Relaxed structures: Ga2BAs3

Films of Ga2BAs3 with (100) faces were cut to different thicknesses. Each has the bulk's composition, and bare surfaces. Indices refer to the conventional cell of the ordered crystal (Imm2). The in-plane lattice was held at the bulk's, and all atoms relaxed.

The (100) surface of Ga2BAs3 (Imm2), 3.8 Å film, relaxed in PBE (GPAW):
12
Lattice="5.5126 0 0 0 11.5167 0 0 0 14.9113" pbc="T T F"
As 1.752 1.673 6.266
As 1.752 9.844 6.266
As 1.268 5.758 6.401
B 2.563 0 7.134
Ga 2.534 3.811 7.232
Ga 2.534 7.705 7.232
Ga 5.291 1.947 7.679
Ga 5.291 9.57 7.679
B 5.319 5.758 7.777
As 4.024 0 8.51
As 4.508 4.085 8.645
As 4.508 7.431 8.645

The (100) surface of Ga2BAs3 (Imm2), 5.7 Å film, relaxed in PBE (GPAW):
18
Lattice="5.5126 0 0 0 11.5167 0 0 0 16.8216" pbc="T T F"
As 1.54 1.626 6.222
As 1.54 9.891 6.222
As 1.057 5.758 6.437
Ga 2.551 3.806 6.819
Ga 2.551 7.71 6.819
B 2.537 0 6.954
As 4.017 0 8.411
Ga 0.242 1.862 8.411
As 4.483 4.019 8.411
B 0.19 5.758 8.411
As 4.483 7.498 8.411
Ga 0.242 9.655 8.411
B 2.537 0 9.867
Ga 2.551 3.807 10.002
Ga 2.551 7.71 10.002
As 1.057 5.758 10.385
As 1.54 1.626 10.6
As 1.54 9.891 10.6

The (100) surface of Ga2BAs3 (Imm2), 7.6 Å film, relaxed in PBE (GPAW):
24
Lattice="5.5126 0 0 0 11.5167 0 0 0 18.7319" pbc="T T F"
As 1.559 1.61 6.225
As 1.559 9.907 6.225
As 1.022 5.758 6.456
Ga 2.482 3.812 6.901
Ga 2.482 7.705 6.901
B 2.517 0 7.049
Ga 0.148 1.868 8.304
Ga 0.148 9.648 8.304
As 4.414 4.029 8.404
B 0.092 5.758 8.369
As 4.414 7.488 8.404
As 3.971 0 8.51
As 1.215 5.758 10.222
As 1.657 1.73 10.327
As 1.657 9.787 10.327
B 2.848 0 10.363
Ga 2.904 3.89 10.427
Ga 2.904 7.627 10.427
B 5.274 5.758 11.682
Ga 5.239 1.946 11.831
Ga 5.239 9.57 11.831
As 3.778 0 12.276
As 4.315 4.149 12.507
As 4.315 7.368 12.507
